Cubic W2MoNi from first principles

W2MoNi was built from Ti2MoCu (Fm-3m) by replacing Cu by Ni, then replacing Ti by W.

We optimised the atoms and lattice with plane-wave r2SCAN in VASP, keeping the symmetry. We then ran RPA@r2SCAN (VASP) on the result. For comparison we relaxed it with the machine-learned potential PET-OMat-S and BEEF-vdW (VASP).

Computing times, on virtual CPUs of a shared Intel Xeon server
Method | k-points | One run
r2SCAN (VASP) | 11×11×11 | not given
r2SCAN (GPAW) | 11×11×11 | 3 min on 4 CPUs
BEEF-vdW (VASP) | 11×11×11 | not given
rSCAN (GPAW) | 11×11×11 | 4.1 min on 2 CPUs
HSE06 (VASP) | 6×6×6 | not given
HSE12s (VASP) | 6×6×6 | not given
RPA@r2SCAN (VASP) | n/a | not given
PET-OMat-S | n/a | under 1 s on 1 CPU
One run is the wall time to compute the 4-atom cell from scratch, at fixed geometry with those k-points, plus any analysis of its bands, orbitals and charges, which differs between methods. The RPA's time for a cell covers about twenty starts of its program, on the primitive cell and several k-meshes, which count as one run.

A machine-learned potential finds that this structure, once disturbed, distorts and gains at least 76 meV per atom. The properties listed below are for a state with no moment on Ni. The RPA's numerical error is about 5 meV per atom in a crystal with a clear gap and 15 in one without, or at times three times that, so it doesn't resolve smaller differences. Its formation energies count from magnetic elements whose own energies can be 0.1 to 0.2 eV per atom off. BEEF-vdW is a GGA with nonlocal correlation for dispersion forces, fitted with surface chemistry in mind.

data_W2MoNi
_symmetry_space_group_name_H-M 'Fm-3m'
_symmetry_Int_Tables_number 225
_cell_length_a 6.163
_cell_length_b 6.163
_cell_length_c 6.163
_cell_angle_alpha 90
_cell_angle_beta 90
_cell_angle_gamma 90
loop_
_atom_site_label
_atom_site_fract_x
_atom_site_fract_y
_atom_site_fract_z
W1 0.25 0.25 0.25
Ni1 0 0 0.5
Mo1 0 0 0

Property | Method and value
Formation energy (eV/atom) | r2SCAN gives 0.294, RPA@r2SCAN gives 0.289, PET-OMat-S gives 0.264, BEEF-vdW gives 0.259
Volume per atom (Å³) | r2SCAN gives 14.63, PET-OMat-S gives 14.89, BEEF-vdW gives 14.94
Highest TO phonon at Γ (cm⁻¹) | PET-OMat-S gives 213, BEEF-vdW gives 220

It has no band gap in r2SCAN.

At 0 K, BEEF-vdW finds it unstable against strain. In r2SCAN it is unstable against its elements.